Relaxed structures: NaLiTe

The amount of Bi in NaLiTe was varied, by putting it in place of one Te atom (next to 6 Li and 3 Na) in cells of 54, 27 and 18 atoms. In each cell the atoms and the lattice relaxed.

NaLiTe (P-62m), relaxed in r2SCAN (our DFT code):
{"group": "P-62m", "cell": {"a": 7.484, "c": 4.563}, "sites": [["Li", "3g", 0, 0.2543, 0.5], ["Na", "3f", 0, 0.5752, 0], ["Te", "1a", 0, 0, 0], ["Te", "2d", "1/3", "2/3", 0.5]]}

NaLiTe (P-62m), relaxed in rev-vdW-DF2 (VASP):
{"group": "P-62m", "cell": {"a": 7.456, "c": 4.556}, "sites": [["Li", "3g", 0, 0.253, 0.5], ["Na", "3f", 0, 0.5743, 0], ["Te", "1a", 0, 0, 0], ["Te", "2d", "1/3", "2/3", 0.5]]}

NaLiTe (P-62m), relaxed in r2SCAN+D4 (our DFT code):
{"group": "P-62m", "cell": {"a": 7.455, "c": 4.548}, "sites": [["Li", "3g", 0, 0.2539, 0.5], ["Na", "3f", 0, 0.5747, 0], ["Te", "1a", 0, 0, 0], ["Te", "2d", "1/3", "2/3", 0.5]]}

NaLiTe (P-62m), relaxed in HSE06 (our DFT code):
{"group": "P-62m", "cell": {"a": 7.456, "c": 4.561}, "sites": [["Li", "3g", 0, 0.254, 0.5], ["Na", "3f", 0, 0.5745, 0], ["Te", "1a", 0, 0, 0], ["Te", "2d", "1/3", "2/3", 0.5]]}

Bi substituting for Te (next to 6 Li and 3 Na) in NaLiTe (P-62m), 5.56% Bi, spin-polarized, relaxed in r2SCAN (our DFT code):
{"group": "R3m", "cell": {"a": 12.946, "c": 27.542}, "sites": [["Bi", "3a", 0, 0, 0], ["Li", "9b", 0.1678, 0.0839, 0.915], ["Li", "9b", 0.1679, 0.084, 0.085], ["Li", "9b", 0.1687, 0.0843, 0.7494], ["Li", "9b", 0.1688, 0.0844, 0.5836], ["Li", "9b", 0.1688, 0.0844, 0.4171], ["Li", "9b", 0.1688, 0.0844, 0.25], ["Na", "9b", 0.0454, 0.5227, 0.6667], ["Na", "9b", 0.0457, 0.5229, 0.3333], ["Na", "9b", 0.0494, 0.5247, 0], ["Na", "9b", 0.0495, 0.5247, 0.8334], ["Na", "9b", 0.05, 0.525, 0.1667], ["Na", "9b", 0.05, 0.525, 0.4999], ["Te", "3a", 0, 0, 0.1686], ["Te", "3a", 0, 0, 0.3339], ["Te", "3a", 0, 0, 0.5001], ["Te", "3a", 0, 0, 0.6661], ["Te", "3a", 0, 0, 0.8312], ["Te", "18c", 0.0002, 0.3338, 0.9165], ["Te", "18c", 0.0002, 0.3339, 0.0835]]}

Bi substituting for Te (next to 6 Li and 3 Na) in NaLiTe (P-62m), 5.56% Bi, spin-polarized, relaxed in PBEsol (our DFT code):
{"group": "R3m", "cell": {"a": 12.808, "c": 27.398}, "sites": [["Bi", "3a", 0, 0, 0], ["Li", "9b", 0.1663, 0.0832, 0.915], ["Li", "9b", 0.1665, 0.0832, 0.085], ["Li", "9b", 0.1672, 0.0836, 0.7493], ["Li", "9b", 0.1674, 0.0837, 0.5835], ["Li", "9b", 0.1675, 0.0838, 0.2501], ["Li", "9b", 0.1675, 0.0838, 0.4171], ["Na", "9b", 0.0435, 0.5218, 0.3333], ["Na", "9b", 0.0446, 0.5223, 0.6667], ["Na", "9b", 0.0478, 0.5239, 0], ["Na", "9b", 0.048, 0.524, 0.8333], ["Na", "9b", 0.0484, 0.5242, 0.1668], ["Na", "9b", 0.0485, 0.5242, 0.4999], ["Te", "3a", 0, 0, 0.1685], ["Te", "3a", 0, 0, 0.3339], ["Te", "3a", 0, 0, 0.5002], ["Te", "3a", 0, 0, 0.6661], ["Te", "3a", 0, 0, 0.8313], ["Te", "18c", 0.0002, 0.334, 0.0835], ["Te", "18c", 0.0002, 0.334, 0.9165]]}

Bi substituting for Te (next to 6 Li and 3 Na) in NaLiTe (P-62m), 5.56% Bi, spin-polarized, relaxed in r2SCAN+D4 (our DFT code):
{"group": "R3m", "cell": {"a": 12.895, "c": 27.447}, "sites": [["Bi", "3a", 0, 0, 0], ["Li", "9b", 0.1675, 0.0838, 0.9149], ["Li", "9b", 0.1676, 0.0838, 0.085], ["Li", "9b", 0.1684, 0.0842, 0.7494], ["Li", "9b", 0.1685, 0.0843, 0.5836], ["Li", "9b", 0.1686, 0.0843, 0.4171], ["Li", "9b", 0.1686, 0.0843, 0.25], ["Na", "9b", 0.0451, 0.5226, 0.6667], ["Na", "9b", 0.0452, 0.5226, 0.3333], ["Na", "9b", 0.049, 0.5245, 0], ["Na", "9b", 0.0491, 0.5246, 0.8334], ["Na", "9b", 0.0496, 0.5248, 0.1667], ["Na", "9b", 0.0496, 0.5248, 0.4999], ["Te", "3a", 0, 0, 0.1686], ["Te", "3a", 0, 0, 0.3339], ["Te", "3a", 0, 0, 0.5002], ["Te", "3a", 0, 0, 0.6661], ["Te", "3a", 0, 0, 0.8312], ["Te", "18c", 0.0002, 0.3338, 0.9165], ["Te", "18c", 0.0002, 0.3339, 0.0835]]}

Bi substituting for Te (next to 6 Li and 3 Na) in NaLiTe (P-62m), 11.1% Bi, spin-polarized, relaxed in r2SCAN (our DFT code):
{"group": "R3m", "cell": {"a": 12.927, "c": 13.862}, "sites": [["Bi", "3a", 0, 0, 0.9996], ["Li", "9b", 0.1673, 0.0837, 0.8292], ["Li", "9b", 0.1675, 0.0837, 0.1695], ["Li", "9b", 0.1683, 0.0841, 0.5013], ["Na", "9b", 0.0448, 0.5224, 0.6666], ["Na", "9b", 0.0449, 0.5224, 0.3332], ["Na", "9b", 0.0493, 0.5246, 0.0002], ["Te", "3a", 0, 0, 0.3365], ["Te", "3a", 0, 0, 0.6639], ["Te", "18c", 0, 0.3331, 0.1667]]}

Bi substituting for Te (next to 6 Li and 3 Na) in NaLiTe (P-62m), 11.1% Bi, spin-polarized, relaxed in PBEsol (our DFT code):
{"group": "R3m", "cell": {"a": 12.77, "c": 13.805}, "sites": [["Bi", "3a", 0, 0, 0.9997], ["Li", "9b", 0.1652, 0.0826, 0.83], ["Li", "9b", 0.1657, 0.0829, 0.169], ["Li", "9b", 0.1666, 0.0833, 0.5011], ["Na", "9b", 0.0423, 0.5212, 0.3334], ["Na", "9b", 0.0441, 0.5221, 0.6664], ["Na", "9b", 0.0472, 0.5236, 0.0002], ["Te", "3a", 0, 0, 0.3364], ["Te", "3a", 0, 0, 0.6641], ["Te", "18c", 0.0003, 0.3334, 0.1666]]}

Bi substituting for Te (next to 6 Li and 3 Na) in NaLiTe (P-62m), 11.1% Bi, spin-polarized, relaxed in r2SCAN+D4 (our DFT code):
{"group": "R3m", "cell": {"a": 12.876, "c": 13.816}, "sites": [["Bi", "3a", 0, 0, 0.9997], ["Li", "9b", 0.167, 0.0835, 0.8292], ["Li", "9b", 0.1671, 0.0836, 0.1695], ["Li", "9b", 0.168, 0.084, 0.5012], ["Na", "9b", 0.0444, 0.5222, 0.3332], ["Na", "9b", 0.0446, 0.5223, 0.6666], ["Na", "9b", 0.0488, 0.5244, 0.0002], ["Te", "3a", 0, 0, 0.3365], ["Te", "3a", 0, 0, 0.6639], ["Te", "18c", 0.0001, 0.3332, 0.1667]]}

Bi substituting for Te (next to 6 Li and 3 Na) in NaLiTe (P-62m), 16.7% Bi, relaxed in r2SCAN (our DFT code):
{"group": "P-62m", "cell": {"a": 7.455, "c": 9.279}, "sites": [["Bi", "1a", 0, 0, 0], ["Li", "6i", 0, 0.2506, 0.2531], ["Na", "3f", 0, 0.5612, 0], ["Na", "3g", 0, 0.5739, 0.5], ["Te", "1b", 0, 0, 0.5], ["Te", "4h", "1/3", "2/3", 0.2523]]}

Bi substituting for Te (next to 6 Li and 3 Na) in NaLiTe (P-62m), 16.7% Bi, relaxed in PBEsol (our DFT code):
{"group": "P-62m", "cell": {"a": 7.367, "c": 9.248}, "sites": [["Bi", "1a", 0, 0, 0], ["Li", "6i", 0, 0.2489, 0.2538], ["Na", "3f", 0, 0.558, 0], ["Na", "3g", 0, 0.5714, 0.5], ["Te", "1b", 0, 0, 0.5], ["Te", "4h", "1/3", "2/3", 0.2524]]}

Bi substituting for Te (next to 6 Li and 3 Na) in NaLiTe (P-62m), 16.7% Bi, relaxed in rev-vdW-DF2 (VASP):
{"group": "P-62m", "cell": {"a": 7.423, "c": 9.268}, "sites": [["Bi", "1a", 0, 0, 0], ["Li", "6i", 0, 0.2497, 0.2532], ["Na", "3f", 0, 0.5604, 0], ["Na", "3g", 0, 0.5727, 0.5], ["Te", "1b", 0, 0, 0.5], ["Te", "4h", "1/3", "2/3", 0.2523]]}

Bi substituting for Te (next to 6 Li and 3 Na) in NaLiTe (P-62m), 16.7% Bi, relaxed in r2SCAN+D4 (our DFT code):
{"group": "P-62m", "cell": {"a": 7.439, "c": 9.216}, "sites": [["Bi", "1a", 0, 0, 0], ["Li", "6i", 0, 0.2516, 0.2527], ["Na", "3f", 0, 0.5623, 0], ["Na", "3g", 0, 0.5741, 0.5], ["Te", "1b", 0, 0, 0.5], ["Te", "4h", "1/3", "2/3", 0.2524]]}

Bi substituting for Te (next to 6 Li and 3 Na) in NaLiTe (P-62m), 16.7% Bi, relaxed in HSE06 (our DFT code):
{"group": "P-62m", "cell": {"a": 7.415, "c": 9.289}, "sites": [["Bi", "1a", 0, 0, 0], ["Li", "6i", 0, 0.2487, 0.2532], ["Na", "3f", 0, 0.5586, 0], ["Na", "3g", 0, 0.5719, 0.5], ["Te", "1b", 0, 0, 0.5], ["Te", "4h", "1/3", "2/3", 0.2515]]}
